Computed properties of HfV2P (Cmcm)

The starting structure is a calculated one from the Alexandria database (agm005738869).

How was it computed?
VASP relaxed the cell in r2SCAN, with PBE PAW potentials (P, V_sv, Hf_pv), a 500 eV cutoff, Gaussian smearing of 0.1 eV. That geometry also served for r2SCAN-L (VASP). A copy was also relaxed with PBEsol (Quantum ESPRESSO) and the machine-learned potential PET-MAD-S 1.6.

Computing times, on virtual CPUs of a shared Intel Xeon server
Method | k-points | One run
r2SCAN (VASP) | 12×12×5 | not given
r2SCAN (GPAW) | 12×12×5 | 6.8 min on 8 CPUs
PBEsol (Quantum ESPRESSO) | 12×12×5 | not given
r2SCAN-L (VASP) | 12×12×5 | not given
PET-MAD-S 1.6 | n/a | under 1 s on 1 CPU
PBEsol+DMFT (w2dynamics) | 12×12×4 | not given
One run is the wall time to compute the 8-atom cell from scratch, at fixed geometry with those k-points, plus any analysis of its bands, orbitals and charges, which differs between methods. DMFT's k-points and times are for primitive cells, which can have fewer atoms, and one run covers its bands and all the iterations of its loop.

The formation energy's elemental references include orthorhombic P. r2SCAN-L is an orbital-free form of r2SCAN, which takes the density's Laplacian in place of the kinetic energy density. The density of states is a broadened average over interpolated bands, and can be 20% or more from the value at the Fermi level itself.

Where are the atoms?
data_HfV2P
_symmetry_space_group_name_H-M 'Cmcm'
_symmetry_Int_Tables_number 63
_cell_length_a 3.351
_cell_length_b 9.523
_cell_length_c 7.429
_cell_angle_alpha 90
_cell_angle_beta 90
_cell_angle_gamma 90
loop_
_atom_site_label
_atom_site_fract_x
_atom_site_fract_y
_atom_site_fract_z
P1 0 0.2444 0.25
V1 0 0.6557 0.0519
Hf1 0 0.0397 0.75

What does the calculation predict?
Formation energy (eV/atom): r2SCAN gives −0.867, PBEsol gives −0.854, PET-MAD-S 1.6 gives −0.855
Volume per atom (Å³): r2SCAN gives 14.82, PBEsol gives 14.53, PET-MAD-S 1.6 gives 14.81
Bulk modulus (GPa): PET-MAD-S 1.6 gives 166
Density of states within 0.4 eV of E_F (states/eV per atom): r2SCAN gives 0.51, PBEsol gives 0.58, r2SCAN-L gives 0.56

It has no band gap in r2SCAN, and the states at the Fermi level are mainly V d. Dynamical mean-field theory (PBEsol+DMFT in w2dynamics; U = 4.9 eV and J = 0.64 eV on V d; a static U of 2 eV on P p) describes the paramagnet at 600 K. Such results depend on U and J, and some true Mott insulators stay metals. The paramagnet is a Fermi liquid. It has a mass enhancement of 1.2 and no large unscreened d moment.

What is known of its stability?
At 0 K, PET-MAD-S 1.6 finds no imaginary vibration in a supercell of 64 atoms.